Relaxed structures: TlI

One point defect at a time was put into TlI: I vacancy; I interstitial. The perfect cell has 32 atoms. Its lattice was held, and the atoms relaxed.

TlI (Pm-3m), relaxed in r2SCAN (VASP):
{"group": "Pm-3m", "cell": {"a": 4.245}, "sites": [["I", "1b", 0.5, 0.5, 0.5], ["Tl", "1a", 0, 0, 0]]}

A neutral I vacancy in TlI (Pm-3m), 32-atom cell, spin-polarized, relaxed in r2SCAN (VASP):
{"group": "Fm-3m", "cell": {"a": 16.98}, "sites": [["I", "4b", 0, 0, 0.5], ["I", "8c", 0.25, 0.25, 0.25], ["I", "24d", 0, 0.25, 0.25], ["I", "24e", 0, 0, 0.2397], ["Tl", "32f", 0.124, 0.124, 0.376], ["Tl", "32f", 0.1301, 0.1301, 0.1301]]}

A neutral I vacancy in TlI (Pm-3m), 32-atom cell, spin-polarized, relaxed in PBEsol (VASP):
{"group": "Fm-3m", "cell": {"a": 16.549}, "sites": [["I", "4b", 0, 0, 0.5], ["I", "8c", 0.25, 0.25, 0.25], ["I", "24d", 0, 0.25, 0.25], ["I", "24e", 0, 0, 0.241], ["Tl", "32f", 0.1239, 0.1239, 0.3761], ["Tl", "32f", 0.1299, 0.1299, 0.1299]]}

A neutral I vacancy in TlI (Pm-3m), 32-atom cell, spin-polarized, relaxed in LDA (CP2K):
{"group": "Fm-3m", "cell": {"a": 16.382}, "sites": [["I", "4b", 0, 0, 0.5], ["I", "8c", 0.25, 0.25, 0.25], ["I", "24d", 0, 0.25, 0.25], ["I", "24e", 0, 0, 0.2411], ["Tl", "32f", 0.1238, 0.1238, 0.3762], ["Tl", "32f", 0.1295, 0.1295, 0.1295]]}

A neutral I interstitial in TlI (Pm-3m), 32-atom cell, spin-polarized, relaxed in PBEsol (VASP) (doubtful):
{"group": "Fmm2", "cell": {"a": 16.549, "b": 16.549, "c": 16.549}, "sites": [["I", "4a", 0, 0, 0.2481], ["I", "8c", 0, 0.1062, 0.7481], ["I", "8c", 0, 0.1248, 0.0028], ["I", "8c", 0, 0.1248, 0.4934], ["I", "8c", 0, 0.1907, 0.2481], ["I", "16e", 0.2453, 0.1248, 0.2481], ["I", "16e", 0.25, 0.126, 0.9981], ["Tl", "8d", 0.1251, 0, 0.8734], ["Tl", "8d", 0.1252, 0, 0.623], ["Tl", "8d", 0.1376, 0, 0.3857], ["Tl", "8d", 0.1377, 0, 0.1106], ["Tl", "16e", 0.1313, 0.2446, 0.6167], ["Tl", "16e", 0.1313, 0.2447, 0.8794]]}

A neutral I interstitial in TlI (Pm-3m), 32-atom cell, spin-polarized, relaxed in LDA (CP2K):
{"group": "Fmm2", "cell": {"a": 16.382, "b": 16.382, "c": 16.382}, "sites": [["I", "4a", 0, 0, 0.2481], ["I", "8c", 0, 0.1061, 0.7481], ["I", "8c", 0, 0.1248, 0.003], ["I", "8c", 0, 0.1248, 0.4931], ["I", "8c", 0, 0.1909, 0.2481], ["I", "16e", 0.245, 0.1248, 0.2481], ["I", "16e", 0.25, 0.126, 0.9981], ["Tl", "8d", 0.1255, 0, 0.8739], ["Tl", "8d", 0.1257, 0, 0.6225], ["Tl", "8d", 0.1377, 0, 0.1104], ["Tl", "8d", 0.1377, 0, 0.3858], ["Tl", "16e", 0.1316, 0.2445, 0.6165], ["Tl", "16e", 0.1316, 0.2445, 0.8797]]}
